Computed properties of TaZnGaAl (I-4m2)

The starting structure is a calculated one from the Alexandria database (agm005180159).

The geometry is from r2SCAN (our DFT code, 500 eV cutoff) under symmetry constraints. Values from the hybrid HSE06 (our DFT code) follow a separate relaxation.

Computing times, on virtual CPUs of a shared AMD EPYC server
Method | k-points | One run
r2SCAN (our DFT code) | 10×10×10 | 38 s on 1 CPU
SCAN (GPAW) | 10×10×10 | not given
rMS-RPBEl (VASP) | 10×10×10 | not given
HSE06 (our DFT code) | 8×8×8 | 72 s on 2 CPUs
HISS (our DFT code) | 8×8×8 | 53 s on 2 CPUs
One run is the wall time to compute the 4-atom cell from scratch, at fixed geometry with those k-points, plus any analysis of its bands, orbitals and charges, which differs between methods.

The plasma energy is the unscreened one, from the bands' slopes on the Fermi surface, which was sampled on a fine grid of its own, and not on the k-mesh. It is not the plasmon's energy, which is shifted by transitions between bands. Among metals that have been measured, Drude fits to optical data mostly come within 10% of such values for simple and noble metals. They are up to about 40% lower for transition metals and their compounds, and lower still for strongly correlated ones. The mean over directions is a root mean square. Spin-orbit coupling can matter with Ta: in tests on metals with 5d elements, it lowered the plasma energy by 5% typically and 17% at most. The resistivity is only the part that phonons cause in a perfect, ordered crystal, by the Boltzmann equation with harmonic phonons and no thermal expansion. In tests, half of 74 compounds measured 1.1 to 2 times r2SCAN's value, or 1.2 to 2.1 times PBEsol's, in part from their defects. A quarter measured more, carbides often several times as much, and a few about a third less than was computed. Spin-orbit coupling is left out, and can matter with Ta: in tests with Ta, W, Re, Ir and Pt, leaving it out put the resistivity 4 to 36% low. The mean over directions is the inverse of the mean conductivity, and is near a polycrystal's value. HSE06 tends to make a metal's bands too wide and its moments too large, so a GGA is often nearer to measurement.

The crystal is tetragonal (I-4m2). Its primitive cell in extended XYZ format, in Å:
4
Lattice="-3.7613 0 0 0 3.7613 0 1.8806 -1.8806 -4.3496" pbc="T T T"
Al -1.881 1.881 0
Zn 0 1.881 -2.175
Ga -1.881 0 -2.175
Ta 0 0 0

Property | Method and value
Formation energy (eV/atom) | r2SCAN gives −0.168, HSE06 gives −0.188
Volume per atom (Å³) | r2SCAN gives 15.38, HSE06 gives 15.59
Resistivity from phonons at 300 K (mean over directions), in μΩ cm | r2SCAN gives 15.0
Drude plasma energy (mean over directions), in eV | r2SCAN gives 4.67

It has no band gap in r2SCAN, and the states at the Fermi level are mainly Ta d. It has none in HSE06 or HISS either.

At 0 K, r2SCAN finds no imaginary vibration in a supercell of 256 atoms.